Crystal record: PdNiSi2 (P4/mmm)

This crystal was built from PdNiGa2 (P4/mmm) by replacing Ga by Si.

The geometry is from r2SCAN (our DFT code, 500 eV cutoff) under symmetry constraints. Values from PBEsol (our DFT code) follow a separate relaxation.

Computing times, on virtual CPUs of a shared AMD EPYC server
Method | k-points | One run
r2SCAN (our DFT code) | 12×12×6 | 28 s on 1 CPU
PBEsol (our DFT code) | 12×12×6 | 23 s on 1 CPU
MS-PBEl (VASP) | 12×12×6 | not given
r2SCAN (our DFT code, second run) | 12×12×6 | 15 s on 1 CPU
HISS (our DFT code) | 10×10×5 | 42 s on 2 CPUs
HSE06 (our DFT code) | 10×10×5 | 40 s on 2 CPUs
RPA@r2SCAN (VASP) | n/a | not given
One run is the wall time to compute the 4-atom cell from scratch, at fixed geometry with those k-points, plus any analysis of its bands, orbitals and charges, which differs between methods. The RPA's time for a cell covers about twenty starts of its program, on the primitive cell and several k-meshes, which count as one run.

A machine-learned potential finds that this structure, once disturbed, distorts and gains at least 21 meV per atom. The properties listed below are for a state with no moment on Ni. The plasma energy is the unscreened one, from the bands' slopes on the Fermi surface, which was sampled on a fine grid of its own, and not on the k-mesh. It is not the plasmon's energy, which is shifted by transitions between bands. Among metals that have been measured, Drude fits to optical data mostly come within 10% of such values for simple and noble metals. They are up to about 40% lower for transition metals and their compounds, and lower still for strongly correlated ones. The mean over directions is a root mean square. The product ρλ of resistivity and mean free path follows from the Fermi surface alone, which was sampled on a fine grid of its own, and not on the k-mesh. It assumes one mean free path λ for all electrons, and gives neither ρ nor λ by itself. The smaller it is, the less resistivity a thin film's or wire's surfaces add. As a guide to real films it is rough: among metals that have been measured, fits to resistivity against thickness match it for some, and are larger for most, at times tenfold. The mean over directions is a harmonic one.

The crystal is tetragonal (P4/mmm). Its primitive cell in POSCAR format:
PdNiSi2
1.0
2.7702 0 0
0 2.7702 0
0 0 6.4791
Ni Si Pd
1 2 1
Direct
0 0 0
0.5 0.5 0.2238
0.5 0.5 0.7762
0 0 0.5

Formation energy (eV/atom): r2SCAN gives −0.199, PBEsol gives −0.352
Volume per atom (Å³): r2SCAN gives 12.43, PBEsol gives 12.42
Drude plasma energy (mean over directions), in eV: r2SCAN gives 6.42, PBEsol gives 6.60
Resistivity times mean free path, ρλ (mean over directions), in 10⁻¹⁶ Ω m²: r2SCAN gives 10.32, PBEsol gives 9.40

It has no band gap in r2SCAN, and the states at the Fermi level are mainly Si p, Si s and Ni d. It has none in HISS or HSE06 either. The machine-learned potential PET-OMat-S has no result, as it relaxes the crystal to another structure.

At 0 K, PBEsol finds no imaginary vibration at the zone centre. The RPA's numerical error is about 5 meV per atom in a crystal with a clear gap and 15 in one without, or at times three times that, so it doesn't resolve smaller differences. Its formation energies count from magnetic elements whose own energies can be 0.1 to 0.2 eV per atom off. In RPA@r2SCAN (VASP), at the r2SCAN geometry, this crystal's formation energy from the elements is −0.151 eV/atom.